Relaxed structures: Ba3Ru2ZnO9

One point defect at a time was put into Ba3Ru2ZnO9: O vacancy (next to 2 Ru); Ru vacancy. The perfect cell has 30 atoms. Its lattice was held, and the atoms relaxed.

A neutral O vacancy (next to 2 Ru) in Ba3Ru2ZnO9 (P-3m1), 30-atom cell, relaxed in r2SCAN (VASP):
{"group": "C2/m", "cell": {"a": 9.836, "b": 5.679, "c": 13.923, "beta": 90.0}, "sites": [["Ba", "2a", 0, 0, 0], ["Ba", "2c", 0, 0, 0.5], ["Ba", "4i", 0.1653, 0.5, 0.3331], ["Ba", "4i", 0.1703, 0.5, 0.8228], ["O", "2d", 0, 0.5, 0.5], ["O", "4e", 0.25, 0.25, 0], ["O", "4f", 0.25, 0.25, 0.5], ["O", "4i", 0.1655, 0, 0.835], ["O", "4i", 0.1722, 0, 0.3355], ["O", "8j", 0.0769, 0.2662, 0.154], ["O", "8j", 0.0865, 0.2592, 0.6625], ["Ru", "4i", 0.1665, 0.5, 0.5804], ["Ru", "4i", 0.1798, 0.5, 0.0863], ["Zn", "4i", 0.003, 0, 0.2545]]}

A neutral O vacancy (next to 2 Ru) in Ba3Ru2ZnO9 (P-3m1), 30-atom cell, relaxed in PBEsol (VASP):
{"group": "C2/m", "cell": {"a": 9.764, "b": 5.637, "c": 13.82, "beta": 90.0}, "sites": [["Ba", "2a", 0, 0, 0], ["Ba", "2c", 0, 0, 0.5], ["Ba", "4i", 0.1658, 0.5, 0.332], ["Ba", "4i", 0.1692, 0.5, 0.8235], ["O", "2d", 0, 0.5, 0.5], ["O", "4e", 0.25, 0.25, 0], ["O", "4f", 0.25, 0.25, 0.5], ["O", "4i", 0.1677, 0, 0.8335], ["O", "4i", 0.1726, 0, 0.3359], ["O", "8j", 0.0777, 0.2649, 0.1546], ["O", "8j", 0.0855, 0.2595, 0.6621], ["Ru", "4i", 0.1666, 0.5, 0.5804], ["Ru", "4i", 0.1775, 0.5, 0.0838], ["Zn", "4i", 0.003, 0, 0.2527]]}

A neutral Ru vacancy in Ba3Ru2ZnO9 (P-3m1), 30-atom cell, relaxed in r2SCAN (VASP):
29
Lattice="5.6789 0 0 -2.8394 4.918 0 0 0 13.9226" pbc="T T T"
Ru 2.839 1.639 1.103
O 1.485 0.857 2.131
O 4.194 0.857 2.131
O 2.839 3.204 2.131
Ba 0 3.279 2.553
Zn 0 0 3.496
O 0 1.593 4.556
O -1.46 4.121 4.556
O 1.46 4.121 4.556
Ba 2.839 1.639 4.675
Ba 0 0 6.751
O 2.839 0.113 7.162
O 1.518 2.403 7.162
O 4.161 2.403 7.162
Ru 2.839 1.639 8.132
O 1.495 0.863 9.33
O 4.184 0.863 9.33
O 2.839 3.192 9.33
Ba 0 3.279 9.251
Zn 0 0 10.377
Ba 2.839 1.639 11.545
O 0 1.714 11.699
O -1.355 4.061 11.699
O 1.355 4.061 11.699
Ru 0 3.279 12.772
Ba 0 0 13.9
O -1.418 2.46 13.886
O 1.418 2.46 13.886
O 0 4.916 13.886

A neutral Ru vacancy in Ba3Ru2ZnO9 (P-3m1), 30-atom cell, relaxed in PBEsol (VASP):
29
Lattice="5.6372 0 0 -2.8186 4.8819 0 0 0 13.8196" pbc="T T T"
Ru 2.819 1.627 1.092
O 1.469 0.848 2.12
O 4.169 0.848 2.12
O 2.819 3.186 2.12
Ba 0 3.255 2.553
Zn 0 0 3.49
O 0 1.598 4.541
O -1.435 4.083 4.541
O 1.435 4.083 4.541
Ba 2.819 1.627 4.642
Ba 0 0 6.7
O 2.819 0.1 7.091
O 1.496 2.391 7.091
O 4.141 2.391 7.091
Ru 2.819 1.627 8.06
Ba 0 3.255 9.171
O 1.484 0.857 9.256
O 4.154 0.857 9.256
O 2.819 3.169 9.256
Zn 0 0 10.302
Ba 2.819 1.627 11.449
O 0 1.697 11.608
O -1.349 4.034 11.608
O 1.349 4.034 11.608
Ru 0 3.255 12.681
Ba 0 0 13.801
O 2.819 0 13.782
O -1.409 2.441 13.782
O 1.409 2.441 13.782
